Relaxed structures: Y2TaNbO8

In Y2TaNbO8, a fraction x of the Ta atoms was replaced by Sb. Every composition used one cell of 24 atoms with 2 of these sites, and the atoms and the lattice relaxed.

Y2SbNbO8 (C2), relaxed in PBEsol (VASP):
{"group": "C2", "cell": {"a": 6.993, "b": 10.887, "c": 5.057, "beta": 130.75}, "sites": [["Nb", "2b", 0, 0.6069, 0.5], ["O", "4c", 0.1612, 0.7102, 0.411], ["O", "4c", 0.1658, 0.286, 0.9192], ["O", "4c", 0.2331, 0.5301, 0.9591], ["O", "4c", 0.2499, 0.9685, 0.5262], ["Sb", "2a", 0, 0.4023, 0], ["Y", "2a", 0, 0.8673, 0], ["Y", "2b", 0, 0.1339, 0.5]]}
